Computed properties of Y2Ge3N4O3 (P-421m)

The starting structure is that of Y2Si3N4O3 (P-42_1m), with Si replaced by Ge.

HSE06: hybrid DFT (our DFT code), gave the structure
r2SCAN: meta-GGA DFT (our DFT code), relaxed for itself
MACE-MPA-0: machine-learned potential, relaxed for itself
OFR2: meta-GGA DFT (VASP), at the HSE06 geometry

Computing times, on virtual CPUs of a shared AMD EPYC server
Method | k-points | One run
HSE06 (our DFT code) | 3×3×4 | 88 s on 2 CPUs
r2SCAN (our DFT code) | 3×3×4 | 70 s on 1 CPU
OFR2 (VASP) | 3×3×4 | not given
r2SCAN+D3(BJ) (our DFT code) | 3×3×4 | 30 s on 1 CPU
HSEsol (our DFT code) | 2×2×3 | 52 s on 2 CPUs
G0W0@r2SCAN (VASP) | 2×2×4 | not given
MACE-MPA-0 | n/a | under 1 s on 1 CPU
One run is the wall time to compute the 24-atom cell from scratch, at fixed geometry with those k-points, plus any analysis of its bands, orbitals and charges, which differs between methods. Semilocal runs correct the energies, forces and stresses of HSEsol (our DFT code) for a coarse k-mesh, and a single run's time leaves them out.

OFR2 is an orbital-free form of r2SCAN, made for metals, which takes the density's Laplacian in place of the kinetic energy density. OFR2 typically makes a semiconductor's gap 1.0 eV too narrow.

data_Y2Ge3N4O3
_symmetry_space_group_name_H-M 'P-421m'
_symmetry_Int_Tables_number 113
_cell_length_a 7.836
_cell_length_b 7.836
_cell_length_c 5.071
_cell_angle_alpha 90
_cell_angle_beta 90
_cell_angle_gamma 90
loop_
_atom_site_label
_atom_site_fract_x
_atom_site_fract_y
_atom_site_fract_z
N1 0.1649 0.078 0.2248
O1 0.1305 0.6305 0.2926
O2 0.5 0 0.2064
Ge1 0.3523 0.1477 0.0536
Ge2 0 0 0
Y1 0.1689 0.3311 0.4945

Band gap (eV): HSE06 gives 3.80, r2SCAN gives 2.98, OFR2 gives 2.58
Formation energy (eV/atom): HSE06 gives −1.436, r2SCAN gives −1.556, MACE-MPA-0 gives −1.436
Volume per atom (Å³): HSE06 gives 12.98, r2SCAN gives 13.00, MACE-MPA-0 gives 13.37
Bulk modulus (GPa): MACE-MPA-0 gives 135
Harmonic-mean electron mass (m_e): r2SCAN gives 0.524
Harmonic-mean hole mass (m_e): r2SCAN gives 1.85
Shear modulus (GPa): MACE-MPA-0 gives 65
Debye temperature from elasticity (K): MACE-MPA-0 gives 498

In HSE06 the gap is indirect.

At 0 K, PBEsol in our DFT code finds no imaginary vibration at the zone centre.